Relaxed structures: Cs2Ag2ZrS3Se

In Cs2Ag2ZrS3Se, every Ag atom was replaced by Na or Au. Each began in the structure of Cs2Ag2ZrS3Se, and the atoms and the lattice relaxed within its symmetry.

Cs2Ag2ZrS3Se (P1), relaxed in AM05 (VASP):
9
Lattice="6.1211 0.0073 -0.0039 0.0608 6.1326 -0.0013 0.0032 3.0645 7.0778" pbc="T T T"
Se 3.133 6.179 2.097
S 0.232 2.927 2.189
Ag 4.694 1.571 3.589
Ag 1.6 4.577 3.595
Zr 1.679 7.658 3.572
S 3.012 2.916 4.967
S 0.285 6.276 4.977
Cs 0.014 3.086 7.061
Cs 3.29 6.122 7.068

Cs2Ag2ZrS3Se (P1), relaxed in optB88-vdW (CP2K):
9
Lattice="6.2348 0.0071 -0.0156 0.0617 6.2495 0.011 -0.0105 3.1372 7.0408" pbc="T T T"
S 0.264 2.966 2.106
Se 3.17 6.306 2.061
Ag 4.772 1.626 3.554
Ag 1.596 4.677 3.584
Zr 1.705 7.812 3.566
S 3.032 2.965 4.995
S 0.304 6.434 5.023
Cs 6.202 3.164 7.004
Cs 3.386 6.235 7.019

Cs2Na2ZrS3Se (P1), relaxed in AM05 (VASP):
9
Lattice="6.8916 -0.1239 1.0707 -0.0821 6.8955 -0.4979 1.0748 2.9043 7.2874" pbc="T T T"
Cs 0.391 6.027 0.361
S 1.114 2.964 2.212
Se 3.845 6.985 2.222
Na 2.236 5.063 3.781
Zr 2.258 1.639 3.85
Na 5.707 1.733 4.503
S 3.415 3.087 5.363
S 7.451 7.098 5.595
Cs 4.922 5.452 7.303

Cs2Au2ZrS3Se (P1), unstable to distortion according to a learned potential, relaxed in AM05 (VASP):
9
Lattice="6.0492 0.0082 -0.0057 0.0612 6.0526 0.0043 0.0016 3.031 7.0493" pbc="T T T"
Se 3.127 6.069 2.093
S 0.204 2.929 2.18
Au 4.637 1.576 3.582
Au 1.561 4.524 3.612
Zr 1.664 7.562 3.553
S 3.005 2.908 4.944
S 0.252 6.174 4.954
Cs 0.022 3.039 7.035
Cs 3.253 6.033 7.023

Cs2Au2ZrS3Se (P1), unstable to distortion according to a learned potential, relaxed in optB88-vdW (CP2K):
9
Lattice="6.1417 0.004 -0.0143 0.0578 6.1441 0.0135 -0.0106 3.0875 7.0363" pbc="T T T"
S 0.239 2.962 2.111
Se 3.156 6.151 2.069
Au 4.691 1.656 3.512
Au 1.546 4.596 3.637
Zr 1.682 7.671 3.563
S 3.026 2.94 4.991
S 0.257 6.295 5.016
Cs 6.127 3.1 7.005
Cs 3.328 6.11 6.999

Cs2Na2ZrS3Se (P1), held on the lattice of Cs2Ag2ZrS3Se, relaxed in PBEsol (our DFT code):
9
Lattice="6.0768 0.009 -0.0094 0.0622 6.0861 0.0027 -0.0024 3.0459 6.9509" pbc="T T T"
Cs 0.069 5.841 0.211
S 0.533 2.767 1.807
Se 3.267 6.071 2.241
Na 4.656 2.212 3.426
Zr 1.702 7.554 3.51
Na 1.387 4.512 3.571
S 0.125 6.394 4.842
S 2.771 2.846 5.115
Cs 3.339 5.873 6.743

Cs2Na2ZrS3Se (P1), held on the lattice of Cs2Ag2ZrS3Se, relaxed in AM05 (VASP):
9
Lattice="6.1216 0.0069 -0.0042 0.0605 6.133 -0.0015 0.0027 3.0644 7.0767" pbc="T T T"
Cs 0.092 5.885 0.216
S 0.524 2.786 1.886
Se 3.263 6.149 2.266
Na 4.696 2.159 3.51
Na 1.417 4.555 3.625
Zr 1.711 7.621 3.57
S 0.159 6.444 4.922
S 2.793 2.865 5.169
Cs 3.34 5.918 6.866

Cs2Na2ZrS3Se (P1), held on the lattice of Cs2Ag2ZrS3Se, relaxed in r2SCAN (our DFT code):
9
Lattice="6.1915 0.0067 -0.0085 0.0609 6.2056 0.0033 -0.0024 3.1063 7.0896" pbc="T T T"
Cs 0.058 6.025 0.164
S 0.465 2.844 1.946
Se 3.245 6.247 2.22
Na 4.753 2.015 3.544
Na 1.471 4.619 3.617
Zr 1.722 7.727 3.58
S 0.217 6.492 4.962
S 2.861 2.915 5.133
Cs 3.383 6.048 6.934

Cs2Na2ZrS3Se (P1), held on the lattice of Cs2Ag2ZrS3Se, relaxed in optB88-vdW (CP2K):
9
Lattice="6.2346 0.0068 -0.0171 0.0613 6.2495 0.0106 -0.0124 3.1367 7.041" pbc="T T T"
Cs 6.274 6.105 0.128
S 0.457 2.861 1.907
Se 3.275 6.289 2.206
Na 4.785 2.036 3.536
Na 1.477 4.646 3.573
Zr 1.729 7.781 3.563
S 0.22 6.525 4.953
S 2.87 2.944 5.121
Cs 3.404 6.108 6.888
